Computed properties of Co7Pb (Fm-3m)

Co7Pb was derived from Ni7Ge (Fm-3m) by replacing Ni by Co, then replacing Ge by Pb.

Structure relaxed by r2SCAN in our DFT code. Also run on that structure: r2SCAN+SOC (VASP). Relaxed separately: the hybrid HSE06 (our DFT code) and PBEsol (our DFT code).

Computing times, on virtual CPUs of a shared AMD EPYC server
Method | k-points | One run
r2SCAN (our DFT code) | 9×9×9 | 74 s on 1 CPU
r2SCAN (VASP) | 9×9×9 | not given
PBEsol (our DFT code) | 9×9×9 | 41 s on 1 CPU
r2SCAN+SOC (VASP) | 9×9×9 | not given
mTASK (VASP) | 9×9×9 | not given
r2SCAN (our DFT code, second run) | 9×9×9 | 52 s on 1 CPU
HSE06 (our DFT code) | 7×7×7 | 40 s on 12 CPUs
HISS (our DFT code) | 7×7×7 | 47 s on 12 CPUs
PBEsol+DMFT (w2dynamics) | 14×14×14 | not given
One run is the wall time to compute the 8-atom cell from scratch, at fixed geometry with those k-points, plus any analysis of its bands, orbitals and charges, which differs between methods. DMFT's k-points and times are for primitive cells, which can have fewer atoms, and one run covers its bands and all the iterations of its loop.

r2SCAN tends to overstate a metal's moments. HSE06 tends to make a metal's bands too wide and its moments too large, so a GGA is often nearer to measurement. The density of states is a broadened average over interpolated bands, and can be 20% or more from the value at the Fermi level itself. Bulk Co7Pb was computed with parallel spins. At its relaxed geometry under PBEsol, the lower of two antiparallel starts ends about 65 meV per magnetic atom higher, and no other order was tried. A review of the runs doubts the spin moment per atom from r2SCAN+SOC (VASP), as the run may have ended in a false, metastable or unconverged electronic or spin state.

The crystal is cubic (Fm-3m). Its primitive cell in POSCAR format:
Co7Pb
1.0
0 3.6826 3.6826
3.6826 0 3.6826
3.6826 3.6826 0
Co Pb
7 1
Direct
0 0 0
0.5 0 0
0.5 0 0.5
0 0.5 0.5
0 0.5 0
0.5 0.5 0
0 0 0.5
0.5 0.5 0.5

At 0 K, PBEsol finds no imaginary vibration at the zone centre, though the hybrid HISS in our DFT code finds it unstable against strain. In r2SCAN it is unstable against its elements.

Formation energy (eV/atom): r2SCAN gives 0.335, HSE06 gives 0.062, PBEsol gives 0.345
Spin moment per atom (μB): r2SCAN gives 1.48, HSE06 gives 1.50, PBEsol gives 1.25, r2SCAN+SOC gives 1.56
Volume per atom (Å³): r2SCAN gives 12.49, HSE06 gives 13.20, PBEsol gives 11.84
Bulk modulus (GPa): r2SCAN gives 163, PBEsol gives 195
Density of states at E_F (states/eV per atom): r2SCAN gives 0.74, HSE06 gives 0.36, PBEsol gives 1.44, r2SCAN+SOC gives 1.25
Shear modulus (GPa): r2SCAN gives 60, PBEsol gives 74

It has no band gap in r2SCAN, and the states at the Fermi level are mainly Co d. It has none in HSE06 or HISS either. Dynamical mean-field theory (PBEsol+DMFT in w2dynamics; U = 7.3 eV and J = 0.88 eV on Co d) describes the paramagnet at 600 K. Such results depend on U and J. The paramagnet is a metal whose quasiparticles are damped, so its mass enhancement is rough. It has a mass enhancement of 3.0 and unscreened d moments of up to 1.2 μB.